Relaxed structures: Sr2HfZrO6

In Sr2HfZrO6, every Hf atom was replaced by Nb or Sn. Each began in the structure of Sr2HfZrO6, and the atoms and the lattice relaxed within its symmetry.

Sr2NbZrO6 (P4/mmm), unstable to distortion according to a learned potential, relaxed in PBEsol (VASP):
{"group": "P4/mmm", "cell": {"a": 5.763, "c": 4.078}, "sites": [["Nb", "1a", 0, 0, 0], ["O", "1b", 0, 0, 0.5], ["O", "1d", 0.5, 0.5, 0.5], ["O", "4j", 0.2451, 0.2451, 0], ["Sr", "2e", 0, 0.5, 0.5], ["Zr", "1c", 0.5, 0.5, 0]]}
